Crystal record: Mg2Be3Se4Te (Imm2)

Mg2Be3Se4Te was built from Mg2Zn3Se4Te (Imm2; itself made from Zn5Se4Te by substitution) by replacing Zn by Be.

We optimised the atoms and lattice with plane-wave HSE06 in VASP, keeping the symmetry. For comparison we relaxed it with r2SCAN (VASP), the machine-learned potential MACE-MPA-0 and PBEsol (VASP).

Computing times, on virtual CPUs of a shared AMD EPYC server
Method | k-points | One run
HSE06 (VASP) | 3×3×3 | 5.2 min on 4 CPUs
PBEsol (VASP) | 7×7×7 | 4.5 min on 1 CPU
r2SCAN (VASP) | 7×7×7 | 4.1 min on 6 CPUs
MACE-MPA-0 | n/a | under 1 s on 1 CPU
One run is the wall time to compute the 10-atom cell from scratch, at fixed geometry with those k-points, plus any analysis of its bands, orbitals and charges, which differs between methods. Semilocal runs correct the energies, forces and stresses of HSE06 (VASP) for a coarse k-mesh, and a single run's time leaves them out.

Spin-orbit coupling is left out of the properties listed below, though the crystal holds Te. The HSE06 k-mesh is coarse, which can put its gap about 0.1 eV off.

{"space_group": "Imm2 (No. 44)", "abc_angstrom": [3.866, 3.895, 28.581], "angles": [90, 90, 90], "sites": [["Mg", "2a", 0, 0, 0.2015], ["Mg", "2a", 0, 0, 0.5879], ["Be", "2a", 0, 0, 0.8179], ["Be", "2a", 0, 0, 0.4033], ["Be", "2a", 0, 0, 0.9884], ["Se", "2b", 0, 0.5, 0.3609], ["Se", "2b", 0.5, 0, 0.446], ["Se", "2b", 0.5, 0, 0.0309], ["Se", "2b", 0, 0.5, 0.145], ["Te", "2b", 0.5, 0, 0.2682]]}

At 0 K, MACE-MPA-0 finds no imaginary vibration in a supercell of 40 atoms.

Property | HSE06 | r2SCAN | MACE-MPA-0 | PBEsol
Band gap (eV) | 2.35 | 1.98 | n/a | 1.37
Formation energy (eV/atom) | −0.965 | −0.981 | −0.834 | −0.805
Volume per atom (Å³) | 21.52 | 21.70 | 22.07 | 21.39
Bulk modulus (GPa) | n/a | n/a | 62 | n/a
Harmonic-mean electron mass (m_e) | n/a | 0.416 | n/a | 0.416
Harmonic-mean hole mass (m_e) | n/a | 0.54 | n/a | 0.52

In HSE06 the gap is indirect. AK13 in the program VASP disagrees on the band gap, giving 3.03 eV.